Relaxed structures from a DFT study of interstitial N in MgF2 (P42/mnm)

They can include metastable forms and reference structures, such as a clean host or a free molecule. Learned potentials proposed many of the starting structures, and made any amorphous part.

A periodic cell (F52Mg26N, charge -3), relaxed in r2SCAN:
79
Lattice="9.2388 0 -3.0447 0 4.6194 -9.1341 4.6194 9.2388 0" pbc="T T T"
F 8.332 9.973 -10.82
Mg 6.924 6.895 -10.665
Mg 11.579 11.605 -10.661
F 10.214 12.993 -10.725
F 8.338 5.52 -10.633
F 10.267 8.387 -10.421
F 8.326 11.976 -9.352
F 6.029 5.977 -9.154
F 6.05 10.69 -9.152
Mg 9.184 4.599 -9.114
Mg 0.257 4.662 -9.118
Mg 4.306 4.735 -9.13
F 10.633 5.956 -9.056
F 3.202 7.835 -9.125
F 7.804 7.841 -9.12
Mg 4.617 9.258 -9.116
Mg 9.168 9.354 -9.131
F 10.674 10.65 -9.131
F 7.705 3.296 -9.043
N 2.263 4.905 -8.87
Mg 6.975 12.22 -7.911
Mg 2.278 6.637 -7.697
F 5.438 3.708 -7.578
F 8.33 5.561 -7.605
Mg 6.857 6.894 -7.61
Mg 11.537 6.978 -7.65
F 5.539 8.347 -7.607
F 10.104 8.354 -7.611
F 3.717 10.176 -7.604
F 8.303 10.183 -7.565
F 12.933 10.17 -7.585
Mg 11.475 11.567 -7.6
F 4.152 5.94 -7.351
F 5.144 12.607 -7.419
F 7.83 3.242 -6.094
F 3.163 3.333 -6.099
Mg 9.262 4.657 -6.098
F 10.64 6.075 -6.137
F 7.827 7.825 -6.091
Mg 4.619 9.252 -6.084
Mg 9.185 9.258 -6.122
F 10.649 10.621 -6.077
Mg 4.66 4.654 -6.042
F 6.22 5.891 -5.999
F 3.208 7.9 -6.029
F 6.023 10.551 -5.932
F 10.34 3.824 -4.771
Mg 2.305 2.307 -4.565
Mg 6.99 2.285 -4.583
F 5.516 3.646 -4.579
F 0.86 3.687 -4.559
Mg 11.567 6.917 -4.573
F 5.524 8.236 -4.584
F 10.132 8.292 -4.622
F 12.989 10.107 -4.618
F 8.375 10.157 -4.577
F 8.438 5.508 -4.526
F 3.754 5.578 -4.523
Mg 7.013 6.883 -4.539
F 6.133 1.34 -3.116
F 9.929 2.261 -3.087
F 3.24 3.227 -3.137
F 7.701 3.284 -3.068
F 6.078 5.923 -3.085
F 3.159 7.869 -3.076
F 7.871 7.855 -3.065
F 12.461 7.876 -3.097
Mg 4.625 9.185 -3.079
Mg 9.322 9.227 -3.088
F 1.434 1.314 -3.018
Mg 9.454 4.303 -3.037
Mg 4.619 4.565 -3.036
F 10.702 5.97 -3.037
F 3.974 1.118 -1.736
F 5.422 8.091 -1.706
Mg 6.993 6.865 -1.564
F 5.525 3.694 -1.492
F 3.742 5.539 -1.538
Mg 2.242 1.925 -1.279

A periodic cell (F52Mg26N, charge -1), relaxed in r2SCAN:
79
Lattice="9.2388 0 -3.0447 0 4.6194 -9.1341 4.6194 9.2388 0" pbc="T T T"
Mg 6.882 6.927 -10.655
F 8.258 10.1 -10.712
F 10.114 12.994 -10.652
F 8.184 5.471 -10.609
F 10.13 8.399 -10.632
Mg 11.503 11.588 -10.643
Mg 9.206 4.639 -9.149
Mg 4.461 4.683 -9.13
F 2.287 4.76 -9.126
N 1.344 6.021 -9.146
F 10.622 6.022 -9.094
F 5.954 6.056 -9.121
F 7.802 7.846 -9.136
F 3.255 7.948 -9.138
Mg 4.619 9.289 -9.126
Mg 9.178 9.277 -9.139
F 6.009 10.66 -9.134
F 10.599 10.654 -9.129
F 8.103 12.127 -9.13
F 12.406 12.475 -9.103
F 5.5 3.763 -7.605
F 8.296 5.554 -7.614
Mg 6.883 6.94 -7.609
Mg 2.284 6.972 -7.625
Mg 11.522 6.955 -7.626
F 5.524 8.376 -7.589
F 10.113 8.351 -7.622
F 8.254 10.095 -7.572
F 3.695 10.206 -7.602
F 12.912 10.182 -7.605
Mg 6.913 11.566 -7.616
Mg 11.495 11.582 -7.615
F 3.834 5.704 -7.495
F 5.381 12.815 -7.549
F 7.807 3.249 -6.091
F 3.197 3.269 -6.109
Mg 4.629 4.658 -6.07
Mg 9.208 4.654 -6.103
F 10.609 6.048 -6.098
F 7.826 7.843 -6.079
F 3.171 7.909 -6.076
Mg 9.216 9.243 -6.093
Mg 4.586 9.281 -6.082
F 6.02 10.642 -6.075
F 10.574 10.683 -6.107
F 6.053 6.025 -6.048
Mg 2.295 2.344 -4.578
Mg 6.914 2.324 -4.581
F 0.877 3.731 -4.572
F 5.512 3.725 -4.558
F 10.136 3.776 -4.602
F 3.71 5.571 -4.557
F 8.318 5.559 -4.56
Mg 11.53 6.948 -4.579
F 5.502 8.344 -4.575
F 10.118 8.338 -4.578
F 12.812 10.094 -4.632
F 8.323 10.178 -4.581
Mg 6.923 6.964 -4.549
F 1.392 1.41 -3.105
F 6.018 1.423 -3.081
F 7.839 3.202 -3.055
F 3.185 3.287 -3.076
Mg 9.233 4.611 -3.054
F 6.026 6.023 -3.058
F 3.168 7.86 -3.076
Mg 9.248 9.271 -3.057
Mg 4.607 4.653 -3.04
F 10.605 6.048 -3.046
F 7.815 7.891 -3.024
F 12.387 7.854 -3.047
Mg 13.785 9.24 -3.048
Mg 4.601 9.261 -3.039
F 3.834 1.079 -1.633
F 5.388 8.197 -1.59
Mg 2.295 2.35 -1.527
F 5.53 3.753 -1.534
F 3.705 5.574 -1.53
Mg 6.919 6.946 -1.515

A periodic cell (F52Mg26N, charge +1, atomic moments summing to 1.5 μB), relaxed in r2SCAN:
79
Lattice="9.2388 0 -3.0447 0 4.6194 -9.1341 4.6194 9.2388 0" pbc="T T T"
Mg 9.196 4.636 -12.156
F 10.171 8.385 -10.668
F 8.313 5.517 -10.629
Mg 6.94 6.927 -10.643
F 8.294 10.154 -10.613
Mg 11.558 11.529 -10.641
F 10.127 12.994 -10.642
F 3.213 7.811 -9.162
Mg 9.249 4.615 -9.125
F 5.971 5.992 -9.133
F 10.644 6.024 -9.134
F 1.293 6.153 -9.145
F 7.826 7.837 -9.128
Mg 4.63 9.229 -9.113
Mg 9.238 9.238 -9.127
F 5.991 10.655 -9.109
F 10.605 10.697 -9.102
F 7.955 12.335 -9.051
F 12.435 12.468 -9.122
Mg 4.828 4.409 -8.927
F 0.934 3.738 -7.626
F 3.721 5.465 -7.631
F 8.283 5.543 -7.644
Mg 2.317 6.934 -7.596
Mg 6.91 6.948 -7.602
Mg 11.553 6.943 -7.606
F 5.525 8.335 -7.603
F 10.171 8.346 -7.632
F 3.689 10.124 -7.598
F 8.298 10.124 -7.606
F 12.966 10.123 -7.593
Mg 6.908 11.527 -7.567
Mg 11.609 11.502 -7.564
F 5.635 3.674 -7.406
F 3.224 3.211 -6.06
F 7.883 3.208 -6.058
Mg 9.159 4.713 -6.112
F 10.629 6.026 -6.11
F 5.981 6.06 -6.073
F 3.25 7.816 -6.09
F 7.836 7.849 -6.083
Mg 4.625 9.229 -6.074
Mg 9.233 9.25 -6.132
F 6.003 10.647 -6.052
F 10.656 10.62 -6.059
Mg 4.603 4.636 -6.01
F 10.209 8.274 -4.707
Mg 6.939 2.333 -4.558
F 10.028 3.906 -4.55
F 8.256 5.593 -4.553
Mg 11.578 6.885 -4.585
Mg 6.899 6.975 -4.553
F 12.947 10.15 -4.558
Mg 2.31 2.314 -4.548
F 0.881 3.713 -4.542
F 5.526 3.714 -4.508
F 3.708 5.546 -4.532
F 5.562 8.385 -4.529
F 8.36 10.125 -4.539
Mg 9.431 9.091 -3.205
F 6.071 1.348 -3.053
F 1.41 1.446 -2.964
F 7.832 3.233 -3.021
F 3.139 3.323 -3.034
Mg 4.628 4.651 -3.018
Mg 9.156 4.704 -3.007
F 6.009 6.069 -3.009
F 10.584 6.092 -3.032
F 3.276 7.806 -3.033
F 12.429 7.845 -3.04
F 7.883 7.877 -2.997
Mg 4.625 9.243 -3.013
F 3.906 1.296 -1.875
Mg 2.09 2.614 -1.522
F 5.515 3.684 -1.518
F 3.697 5.495 -1.482
Mg 6.924 6.92 -1.48
F 5.563 8.357 -1.464
N 3.081 0.456 -1.135

A periodic cell (F52Mg26N, charge +3), relaxed in r2SCAN:
79
Lattice="9.2388 0 -3.0447 0 4.6194 -9.1341 4.6194 9.2388 0" pbc="T T T"
Mg 6.912 7.104 -10.683
F 10.098 8.572 -10.695
Mg 11.521 11.383 -10.741
F 10.339 13.006 -10.669
F 8.217 10.228 -10.618
F 8.11 5.366 -10.479
F 10.625 6.084 -9.22
F 7.901 7.862 -9.153
N 2.959 4.619 -9.115
Mg 6.598 4.57 -9.148
Mg 9.45 4.568 -9.118
F 1.186 6.201 -9.077
F 5.91 6.292 -9.146
F 3.204 7.794 -9.142
Mg 4.595 9.253 -9.147
Mg 9.205 9.319 -9.12
F 10.579 10.734 -9.125
F 6.004 10.751 -9.124
F 12.512 12.374 -9.139
F 8.27 12.647 -9.115
F 3.566 5.307 -8.019
F 8.096 5.389 -7.808
F 0.986 3.729 -7.653
F 10.198 8.398 -7.662
F 5.734 3.773 -7.603
Mg 6.923 7.104 -7.617
Mg 2.123 7.186 -7.62
F 5.601 8.507 -7.611
F 12.884 10.027 -7.585
F 3.661 10.061 -7.601
F 8.276 10.166 -7.6
Mg 6.774 11.367 -7.457
Mg 11.559 11.392 -7.532
F 5.908 6.089 -6.205
F 10.537 6.059 -6.189
F 3.279 7.739 -6.167
F 3.226 3.184 -6.146
F 7.858 3.15 -6.08
Mg 9.13 4.661 -6.124
F 7.875 7.827 -6.103
Mg 4.59 9.199 -6.054
Mg 9.248 9.231 -6.102
Mg 4.751 4.483 -6.032
F 10.56 10.672 -6.039
F 5.906 10.668 -5.931
F 3.641 5.417 -4.665
F 10.054 3.899 -4.569
F 8.175 5.551 -4.635
Mg 2.332 6.932 -4.594
Mg 11.529 6.889 -4.635
Mg 6.872 6.978 -4.625
F 10.222 8.332 -4.647
Mg 2.343 2.271 -4.483
Mg 6.921 2.272 -4.532
F 0.955 3.736 -4.508
F 5.546 3.668 -4.497
F 5.554 8.376 -4.55
F 8.325 10.078 -4.506
F 12.877 10.074 -4.542
F 5.878 6.043 -3.191
F 7.871 3.208 -3.055
Mg 4.531 4.607 -3.07
Mg 9.087 4.759 -3.077
F 10.504 6.111 -3.116
F 3.292 7.742 -3.065
Mg 9.368 9.091 -3.119
F 12.489 7.732 -3.049
F 7.839 7.828 -2.978
Mg 4.613 9.215 -3.015
Mg 13.758 9.219 -3.023
F 1.379 1.409 -2.942
F 5.955 1.417 -2.947
F 3.245 3.119 -2.939
Mg 6.716 6.801 -1.674
Mg 2.069 2.519 -1.494
F 5.577 3.88 -1.54
F 3.635 5.476 -1.525
F 5.592 8.374 -1.458
F 3.56 0.686 -1.065

A periodic cell (F52Mg26N, charge -2, atomic moments summing to 0.6 μB), relaxed in r2SCAN:
79
Lattice="9.2388 0 -3.0447 0 4.6194 -9.1341 4.6194 9.2388 0" pbc="T T T"
F 8.072 9.936 -10.908
Mg 6.902 6.961 -10.651
F 10.153 13.036 -10.659
F 8.143 5.476 -10.603
F 10.123 8.499 -10.563
Mg 11.534 11.608 -10.639
F 8.595 11.496 -9.263
Mg 9.182 4.683 -9.152
Mg 9.085 9.511 -9.163
Mg 0.028 4.614 -9.133
Mg 4.438 4.607 -9.12
N 1.237 6.149 -9.141
F 5.933 6.074 -9.113
F 10.591 6.064 -9.075
F 7.794 7.9 -9.124
F 3.27 7.987 -9.138
Mg 4.641 9.316 -9.134
F 10.819 10.559 -9.117
F 6.035 10.684 -9.133
F 12.382 12.525 -9.071
F 7.172 13.173 -9.049
Mg 6.945 11.673 -7.67
F 5.475 3.758 -7.593
F 8.27 5.578 -7.614
Mg 2.227 6.999 -7.645
Mg 6.879 6.981 -7.614
Mg 11.488 7.022 -7.642
F 5.526 8.403 -7.582
F 10.082 8.42 -7.633
F 3.735 10.243 -7.626
F 12.946 10.208 -7.58
Mg 11.507 11.583 -7.604
F 3.765 5.676 -7.536
F 5.307 12.809 -7.495
F 8.132 10.055 -7.433
F 3.2 3.296 -6.099
F 7.804 3.26 -6.09
Mg 4.596 4.699 -6.076
Mg 9.196 4.69 -6.116
F 6.014 6.059 -6.062
F 10.576 6.115 -6.106
F 3.195 7.913 -6.087
F 12.395 7.881 -6.135
Mg 9.199 9.236 -6.073
Mg 4.589 9.32 -6.085
F 5.992 10.704 -6.073
F 10.549 10.7 -6.109
F 7.838 7.805 -6.043
F 10.187 3.853 -4.67
Mg 6.9 2.311 -4.585
Mg 2.282 2.364 -4.584
F 0.875 3.776 -4.569
F 5.513 3.76 -4.573
F 8.293 5.535 -4.568
F 3.667 5.587 -4.555
Mg 11.531 6.971 -4.574
F 5.516 8.372 -4.586
F 10.127 8.37 -4.555
F 12.77 10.065 -4.648
F 8.306 10.183 -4.561
Mg 6.908 6.951 -4.524
F 1.384 1.433 -3.115
F 5.959 1.474 -3.066
F 7.854 3.14 -3.102
F 3.206 3.272 -3.073
Mg 9.262 4.538 -3.077
F 5.964 6.08 -3.063
F 12.409 7.863 -3.054
Mg 4.6 4.675 -3.044
F 10.589 6.068 -3.038
F 7.841 7.888 -3.022
Mg 4.608 9.273 -3.031
Mg 9.234 9.297 -3.038
F 3.752 1.005 -1.574
F 5.383 8.196 -1.623
Mg 2.265 2.341 -1.494
F 5.525 3.769 -1.54
F 3.692 5.59 -1.534
Mg 7.005 7.008 -1.446

A periodic cell (F52Mg26N, atomic moments summing to 0.7 μB), relaxed in r2SCAN:
79
Lattice="9.2388 0 -3.0447 0 4.6194 -9.1341 4.6194 9.2388 0" pbc="T T T"
Mg 9.189 4.638 -12.156
Mg 6.911 6.889 -10.652
F 8.297 5.502 -10.601
F 10.139 8.375 -10.629
F 8.302 10.169 -10.623
Mg 11.55 11.534 -10.638
F 10.149 12.94 -10.636
Mg 9.236 4.616 -9.119
F 6.015 5.974 -9.092
F 10.629 6.023 -9.111
F 7.81 7.835 -9.129
F 3.147 7.888 -9.124
Mg 4.608 9.222 -9.117
Mg 9.212 9.239 -9.115
F 5.989 10.632 -9.107
F 10.614 10.653 -9.112
F 7.867 12.353 -9.051
F 12.443 12.453 -9.115
Mg 4.66 4.497 -9.015
F 1.21 6.135 -9.03
F 0.896 3.708 -7.607
F 8.317 5.553 -7.613
Mg 2.295 6.933 -7.593
Mg 6.91 6.929 -7.596
Mg 11.546 6.934 -7.604
F 5.504 8.313 -7.597
F 10.144 8.331 -7.61
F 8.298 10.126 -7.587
F 12.933 10.122 -7.604
F 3.707 10.151 -7.593
Mg 6.893 11.524 -7.569
Mg 11.563 11.52 -7.593
F 5.547 3.669 -7.509
F 3.7 5.509 -7.537
F 3.21 3.209 -6.058
F 7.834 3.247 -6.096
Mg 9.2 4.673 -6.1
F 6.019 6.01 -6.057
F 10.645 6.009 -6.094
F 3.213 7.842 -6.077
F 7.817 7.853 -6.079
Mg 4.61 9.232 -6.075
Mg 9.23 9.244 -6.101
F 6.011 10.625 -6.05
F 10.657 10.619 -6.073
Mg 4.612 4.613 -6.028
F 10.156 8.253 -4.654
F 8.394 0.946 -4.603
Mg 6.979 2.33 -4.583
F 0.877 3.712 -4.561
Mg 11.565 6.894 -4.571
F 5.53 8.332 -4.554
Mg 2.311 2.32 -4.537
F 5.503 3.668 -4.506
F 10.025 3.796 -4.546
F 3.721 5.548 -4.538
F 8.3 5.577 -4.55
Mg 6.918 6.954 -4.542
F 8.367 10.143 -4.541
F 6.281 1.223 -3.152
F 1.345 1.434 -3.072
Mg 9.395 9.136 -3.129
F 7.809 3.249 -3.017
F 3.069 3.349 -3.016
Mg 4.601 4.627 -3.013
Mg 9.183 4.665 -3.002
F 6.012 6.044 -3.014
F 10.615 6.041 -3.032
F 3.238 7.824 -3.032
F 12.429 7.844 -3.043
F 7.861 7.876 -3.012
Mg 4.629 9.226 -3.037
F 4.361 1.51 -1.989
Mg 2.071 2.415 -1.495
F 5.543 3.716 -1.512
F 3.718 5.533 -1.489
Mg 6.92 6.947 -1.479
F 5.536 8.348 -1.479
N 3.358 0.873 -1.143

A periodic cell (F52Mg26N, charge +2, atomic moments summing to 0.8 μB), relaxed in r2SCAN:
79
Lattice="9.2388 0 -3.0447 0 4.6194 -9.1341 4.6194 9.2388 0" pbc="T T T"
Mg 11.557 11.381 -10.752
Mg 6.933 7.098 -10.689
F 10.136 8.43 -10.704
F 10.345 12.972 -10.723
F 8.265 10.198 -10.641
F 8.08 5.375 -10.505
N 3.943 4.671 -9.317
F 7.856 12.703 -9.259
F 5.936 6.31 -9.167
F 3.217 7.787 -9.152
Mg 4.606 9.237 -9.151
F 10.617 10.688 -9.153
Mg 6.493 4.548 -9.129
Mg 9.392 4.589 -9.127
F 1.282 6.06 -9.096
F 10.477 6.15 -9.114
F 7.886 7.87 -9.14
Mg 9.244 9.274 -9.145
F 6.034 10.732 -9.126
F 12.457 12.402 -9.142
F 8.054 5.378 -7.79
F 0.93 3.723 -7.634
F 5.666 3.724 -7.605
Mg 2.249 6.994 -7.579
Mg 11.522 6.956 -7.622
Mg 6.912 7.089 -7.601
F 10.16 8.417 -7.615
F 5.569 8.46 -7.603
F 3.718 10.105 -7.615
F 12.925 10.098 -7.58
F 8.297 10.199 -7.637
Mg 6.816 11.45 -7.479
Mg 11.529 11.393 -7.531
F 3.482 5.547 -7.359
F 5.976 6.077 -6.16
F 10.52 6.051 -6.155
F 3.202 3.15 -6.073
F 7.83 3.166 -6.091
Mg 4.587 4.625 -6.103
Mg 9.13 4.642 -6.112
F 7.859 7.846 -6.098
F 3.176 7.884 -6.076
Mg 4.594 9.21 -6.052
Mg 9.214 9.256 -6.101
F 5.939 10.649 -5.977
F 10.573 10.641 -6.035
Mg 6.882 2.314 -4.551
F 5.492 3.709 -4.579
F 10.06 3.816 -4.583
F 3.602 5.476 -4.566
F 8.228 5.541 -4.605
Mg 6.885 6.949 -4.613
Mg 11.527 6.891 -4.632
F 10.189 8.318 -4.639
Mg 2.316 2.283 -4.49
F 0.908 3.728 -4.524
F 5.541 8.353 -4.543
F 8.309 10.092 -4.512
F 12.877 10.115 -4.537
F 5.919 6.019 -3.157
F 7.851 3.217 -3.072
Mg 4.543 4.603 -3.081
Mg 9.153 4.692 -3.067
F 10.565 6.043 -3.11
F 3.236 7.796 -3.054
F 12.478 7.755 -3.067
Mg 9.34 9.121 -3.135
F 1.372 1.403 -2.959
F 5.945 1.436 -2.969
F 7.857 7.796 -3.025
Mg 4.598 9.223 -3.018
Mg 13.781 9.215 -3.041
F 3.23 3.124 -2.939
Mg 6.766 6.823 -1.659
F 5.577 3.856 -1.552
Mg 2.105 2.447 -1.466
F 3.661 5.495 -1.528
F 5.537 8.335 -1.498
F 3.475 0.618 -1.406

A periodic cell (F52Mg26N, charge -3), relaxed in r2SCAN:
79
Lattice="9.2388 0 -3.0447 0 4.6194 -9.1341 4.6194 9.2388 0" pbc="T T T"
F 10.272 12.768 -10.757
Mg 6.993 6.897 -10.673
F 8.362 10.144 -10.659
F 8.33 5.437 -10.645
F 10.073 8.252 -10.628
Mg 11.661 11.446 -10.608
F 1.26 5.915 -9.154
Mg 9.262 9.194 -9.151
Mg 9.271 4.581 -9.132
Mg 4.289 5.495 -9.105
F 6.188 5.932 -9.134
F 10.585 6.029 -9.097
N 3.577 7.383 -9.092
F 7.915 7.767 -9.109
Mg 4.57 9.047 -9.108
F 6.036 10.572 -9.116
F 10.692 10.55 -9.105
F 12.528 12.402 -9.096
F 7.785 12.459 -9.111
Mg 4.583 13.765 -9.133
Mg 2.338 6.954 -7.653
F 8.346 5.442 -7.595
Mg 6.98 6.88 -7.592
F 10.19 8.298 -7.61
F 8.354 10.085 -7.627
F 12.961 10.064 -7.601
Mg 6.955 11.507 -7.606
Mg 11.552 11.529 -7.63
F 5.524 12.871 -7.579
F 5.635 3.722 -7.531
F 5.805 8.401 -7.49
F 3.93 10.186 -7.488
F 3.49 5.264 -7.333
F 7.951 3.026 -6.129
Mg 4.668 4.496 -6.058
Mg 9.244 4.504 -6.112
F 10.629 5.937 -6.135
F 5.975 6.031 -6.105
F 7.984 7.709 -6.053
Mg 4.691 9.146 -6.073
Mg 9.299 9.22 -6.11
F 10.606 10.694 -6.128
F 3.311 3.036 -6.026
F 3.24 7.806 -6.002
F 6.077 10.59 -6.025
F 8.009 5.122 -4.721
F 10.482 8.581 -4.718
Mg 6.977 2.246 -4.552
F 0.968 3.653 -4.593
F 10.181 3.721 -4.607
Mg 2.348 6.853 -4.557
F 5.573 8.258 -4.561
F 8.351 9.989 -4.576
F 12.918 10.041 -4.589
Mg 2.363 2.19 -4.517
F 5.59 3.646 -4.535
F 3.734 5.432 -4.547
Mg 7.018 6.818 -4.547
Mg 11.431 6.785 -4.487
F 9.492 6.679 -3.835
F 7.958 3.126 -3.054
F 3.261 3.17 -3.107
Mg 9.331 4.73 -3.102
F 3.264 7.716 -3.053
Mg 9.327 8.93 -3.095
F 1.367 1.372 -3.025
F 6.056 1.354 -3.026
Mg 4.661 4.558 -3.006
F 6.034 5.977 -3.049
F 12.468 7.742 -3.046
F 7.616 7.88 -3.012
Mg 4.636 9.148 -3.037
F 11.154 5.54 -2.819
F 3.679 0.702 -1.795
F 5.768 3.78 -1.6
F 3.761 5.51 -1.571
Mg 2.397 2.316 -1.457
Mg 6.92 6.903 -1.475
F 5.469 8.234 -1.498

A periodic cell (F52Mg26N, atomic moments summing to 0.7 μB), relaxed in r2SCAN:
79
Lattice="9.2388 0 -3.0447 0 4.6194 -9.1341 4.6194 9.2388 0" pbc="T T T"
F 8.257 5.483 -10.653
Mg 6.913 6.93 -10.679
F 10.172 8.282 -10.677
F 8.326 10.119 -10.681
F 10.113 12.948 -10.66
Mg 11.484 11.509 -10.641
Mg 9.229 4.611 -9.168
F 6.02 6.032 -9.161
F 10.675 6.019 -9.159
F 3.221 7.842 -9.151
F 7.821 7.836 -9.156
Mg 9.223 9.213 -9.154
F 6.026 10.622 -9.163
Mg 4.611 4.659 -9.131
Mg 4.622 9.248 -9.147
F 10.617 10.603 -9.131
F 12.419 12.447 -9.147
F 7.856 12.45 -9.146
F 2.042 5.437 -8.662
F 8.312 5.534 -7.66
F 5.527 3.704 -7.631
Mg 6.911 6.926 -7.623
Mg 11.536 6.921 -7.606
F 5.509 8.326 -7.614
F 10.129 8.32 -7.626
F 3.683 10.129 -7.62
F 8.305 10.143 -7.642
F 12.951 10.166 -7.613
Mg 11.536 11.544 -7.629
Mg 6.912 11.556 -7.645
F 5.379 12.823 -7.639
F 3.97 5.7 -7.506
Mg 2.468 7.021 -7.523
F 7.822 3.21 -6.1
F 3.198 3.277 -6.15
Mg 4.681 4.613 -6.074
Mg 9.186 4.635 -6.134
F 6.104 5.992 -6.06
F 10.591 6.017 -6.136
F 7.83 7.855 -6.116
Mg 9.217 9.245 -6.114
Mg 4.643 9.278 -6.084
F 6.038 10.643 -6.118
F 10.58 10.661 -6.136
F 3.235 7.908 -6.007
F 10.178 3.812 -4.654
F 12.757 10.019 -4.667
Mg 2.309 2.336 -4.627
Mg 6.894 2.283 -4.6
F 0.891 3.719 -4.601
F 5.541 3.705 -4.56
F 8.324 5.533 -4.571
F 3.733 5.552 -4.585
Mg 6.953 6.95 -4.572
Mg 11.475 6.876 -4.599
F 5.543 8.337 -4.577
F 10.111 8.315 -4.59
F 8.327 10.175 -4.593
F 1.398 1.426 -3.121
F 6.003 1.394 -3.06
F 7.851 3.175 -3.085
F 3.244 3.271 -3.145
Mg 9.23 4.581 -3.074
Mg 4.638 4.658 -3.064
F 6.036 6.029 -3.058
F 12.328 7.75 -3.059
Mg 13.627 9.117 -3.079
Mg 4.619 9.23 -3.058
Mg 9.226 9.249 -3.063
F 10.59 5.985 -3.041
F 3.212 7.8 -3.049
F 7.832 7.858 -3.041
F 3.724 0.966 -1.558
Mg 2.358 2.435 -1.647
F 5.518 3.716 -1.546
F 3.679 5.506 -1.537
Mg 6.938 6.927 -1.534
F 5.472 8.27 -1.529
N 1.041 1.439 -0.395

A periodic cell (F52Mg26N, charge +3), relaxed in HSE06:
79
Lattice="9.2388 0 -3.0447 0 4.6194 -9.1341 4.6194 9.2388 0" pbc="T T T"
Mg 6.915 7.106 -10.682
F 10.086 8.576 -10.692
Mg 11.525 11.386 -10.743
F 10.34 13.008 -10.662
F 8.217 10.237 -10.623
F 8.112 5.366 -10.478
F 3.557 5.281 -10.173
F 10.627 6.078 -9.223
F 7.896 7.872 -9.151
N 2.992 4.625 -9.115
Mg 6.599 4.57 -9.142
Mg 9.451 4.566 -9.122
F 1.16 6.222 -9.077
F 5.924 6.293 -9.145
F 3.19 7.789 -9.142
Mg 4.591 9.25 -9.146
Mg 9.202 9.327 -9.12
F 6.014 10.748 -9.121
F 10.591 10.727 -9.125
F 12.509 12.38 -9.136
F 8.249 12.672 -9.114
F 3.564 5.285 -8.054
F 8.101 5.391 -7.807
F 10.192 8.395 -7.664
F 0.978 3.72 -7.644
F 5.736 3.774 -7.603
Mg 6.924 7.105 -7.615
Mg 2.101 7.193 -7.62
F 5.589 8.495 -7.613
F 12.895 10.035 -7.586
F 3.665 10.068 -7.603
F 8.281 10.174 -7.6
Mg 6.778 11.37 -7.454
Mg 11.562 11.39 -7.531
F 5.912 6.084 -6.201
F 10.539 6.058 -6.189
F 3.265 7.743 -6.173
F 3.231 3.188 -6.143
F 7.856 3.154 -6.08
Mg 9.131 4.664 -6.127
F 7.871 7.833 -6.105
Mg 4.589 9.195 -6.056
Mg 9.252 9.231 -6.105
Mg 4.76 4.481 -6.022
F 10.57 10.666 -6.042
F 5.92 10.658 -5.934
F 3.649 5.417 -4.659
F 10.048 3.902 -4.572
F 8.181 5.559 -4.636
Mg 2.331 6.929 -4.596
Mg 11.533 6.889 -4.638
Mg 6.873 6.979 -4.625
F 10.219 8.326 -4.647
F 5.546 8.366 -4.553
Mg 2.346 2.268 -4.481
Mg 6.925 2.27 -4.53
F 0.954 3.734 -4.512
F 5.545 3.661 -4.494
F 8.336 10.083 -4.51
F 12.879 10.073 -4.544
F 5.889 6.035 -3.187
F 7.864 3.214 -3.053
Mg 4.533 4.605 -3.065
Mg 9.085 4.764 -3.078
F 10.513 6.106 -3.114
F 3.283 7.746 -3.071
F 12.484 7.741 -3.051
Mg 9.375 9.091 -3.124
F 7.839 7.835 -2.979
Mg 4.613 9.211 -3.016
Mg 13.764 9.219 -3.025
F 1.386 1.402 -2.938
F 5.958 1.416 -2.949
F 3.239 3.121 -2.936
Mg 6.715 6.803 -1.674
Mg 2.056 2.523 -1.495
F 5.568 3.869 -1.534
F 3.638 5.478 -1.524
F 5.575 8.36 -1.468

A periodic cell (F52Mg26N, charge +2, net moment 1 μB), relaxed in HSE06:
79
Lattice="9.2388 0 -3.0447 0 4.6194 -9.1341 4.6194 9.2388 0" pbc="T T T"
Mg 11.561 11.378 -10.752
Mg 6.936 7.097 -10.687
F 10.134 8.428 -10.709
F 10.355 12.973 -10.723
F 8.27 10.207 -10.637
F 8.091 5.374 -10.507
N 3.928 4.677 -9.37
F 7.856 12.763 -9.266
F 5.942 6.316 -9.168
F 3.218 7.78 -9.157
Mg 4.605 9.233 -9.152
F 10.623 10.686 -9.154
Mg 6.496 4.556 -9.124
Mg 9.406 4.592 -9.124
F 1.282 6.058 -9.101
F 10.465 6.164 -9.107
F 7.884 7.88 -9.142
Mg 9.251 9.272 -9.145
F 6.046 10.737 -9.121
F 12.459 12.404 -9.143
F 8.053 5.377 -7.795
F 0.935 3.722 -7.632
F 5.67 3.72 -7.611
Mg 2.254 6.988 -7.577
Mg 11.523 6.953 -7.618
Mg 6.914 7.093 -7.603
F 10.158 8.415 -7.614
F 5.567 8.462 -7.603
F 3.719 10.101 -7.618
F 12.925 10.098 -7.575
F 8.3 10.206 -7.64
Mg 6.808 11.438 -7.46
Mg 11.528 11.392 -7.529
F 3.462 5.545 -7.331
F 5.976 6.081 -6.163
F 10.517 6.051 -6.152
F 3.203 3.137 -6.066
F 7.831 3.164 -6.09
Mg 4.579 4.631 -6.109
Mg 9.126 4.645 -6.117
F 7.859 7.846 -6.099
F 3.167 7.888 -6.071
Mg 9.215 9.256 -6.106
Mg 4.587 9.204 -6.048
F 5.935 10.64 -5.965
F 10.576 10.641 -6.032
Mg 6.881 2.318 -4.551
F 5.49 3.712 -4.583
F 10.052 3.827 -4.582
F 3.6 5.472 -4.558
F 8.224 5.54 -4.606
Mg 6.881 6.949 -4.617
Mg 11.535 6.884 -4.636
F 10.198 8.315 -4.649
Mg 2.319 2.277 -4.484
F 0.911 3.728 -4.522
F 5.539 8.354 -4.54
F 8.314 10.081 -4.509
F 12.876 10.114 -4.533
F 5.919 6.016 -3.16
F 7.848 3.22 -3.069
Mg 4.539 4.597 -3.083
Mg 9.149 4.699 -3.063
F 10.564 6.048 -3.111
F 12.482 7.749 -3.07
F 3.239 7.792 -3.054
Mg 9.361 9.109 -3.147
F 1.372 1.404 -2.953
F 5.942 1.437 -2.971
F 7.864 7.791 -3.023
Mg 4.596 9.222 -3.013
Mg 13.78 9.213 -3.041
F 3.229 3.116 -2.935
Mg 6.759 6.813 -1.666
F 5.577 3.855 -1.552
Mg 2.091 2.462 -1.464
F 3.661 5.487 -1.526
F 5.541 8.333 -1.499
F 3.46 0.596 -1.408
